Relaxed structures: In2NAs

In In2NAs, one N atom in 9 was replaced by C, O or S. All runs used one cell of 36 atoms, in which the atoms and the lattice relaxed.

C substituting for N in In2NAs (P3m1), 1 in 9, relaxed in PBEsol:
{"group": "R3m", "cell": {"a": 11.524, "c": 19.883}, "sites": [["As", "9b", 0.2212, 0.4424, 0.2111], ["As", "9b", 0.2216, 0.1108, 0.8801], ["As", "9b", 0.2217, 0.4434, 0.8781], ["C", "3a", 0, 0, 0.707], ["In", "3a", 0, 0, 0.1493], ["In", "3a", 0, 0, 0.4828], ["In", "3a", 0, 0, 0.8159], ["In", "9b", 0.2189, 0.1094, 0.6788], ["In", "9b", 0.2217, 0.4434, 0.6797], ["In", "9b", 0.2221, 0.4442, 0.0123], ["In", "18c", 0.0018, 0.334, 0.4817], ["N", "3a", 0, 0, 0.0407], ["N", "3a", 0, 0, 0.3737], ["N", "18c", 0.0014, 0.3342, 0.04]]}

O substituting for N in In2NAs (P3m1), 1 in 9, relaxed in PBEsol:
{"group": "R3m", "cell": {"a": 11.671, "c": 19.609}, "sites": [["As", "9b", 0.2209, 0.1105, 0.2111], ["As", "9b", 0.2209, 0.1105, 0.5449], ["As", "9b", 0.2214, 0.4429, 0.5427], ["In", "3a", 0, 0, 0.1491], ["In", "3a", 0, 0, 0.4831], ["In", "3a", 0, 0, 0.8175], ["In", "9b", 0.2169, 0.4338, 0.3464], ["In", "9b", 0.2212, 0.1106, 0.0119], ["In", "9b", 0.222, 0.111, 0.3464], ["In", "18c", 0.0009, 0.332, 0.1502], ["N", "3a", 0, 0, 0.039], ["N", "3a", 0, 0, 0.3732], ["N", "18c", 0.0006, 0.3353, 0.7066], ["O", "3a", 0, 0, 0.7072]]}

S substituting for N in In2NAs (P3m1), 1 in 9, relaxed in PBEsol:
{"group": "R3m", "cell": {"a": 11.817, "c": 19.598}, "sites": [["As", "9b", 0.2172, 0.4343, 0.545], ["As", "9b", 0.2208, 0.1104, 0.2096], ["As", "9b", 0.2215, 0.4429, 0.2088], ["In", "3a", 0, 0, 0.1494], ["In", "3a", 0, 0, 0.4852], ["In", "3a", 0, 0, 0.8361], ["In", "9b", 0.2039, 0.4078, 0.3414], ["In", "9b", 0.2204, 0.1102, 0.3462], ["In", "9b", 0.2215, 0.1108, 0.0129], ["In", "18c", 0.0021, 0.3352, 0.8167], ["N", "3a", 0, 0, 0.0388], ["N", "3a", 0, 0, 0.3742], ["N", "18c", 0.0067, 0.3359, 0.0396], ["S", "3a", 0, 0, 0.7063]]}
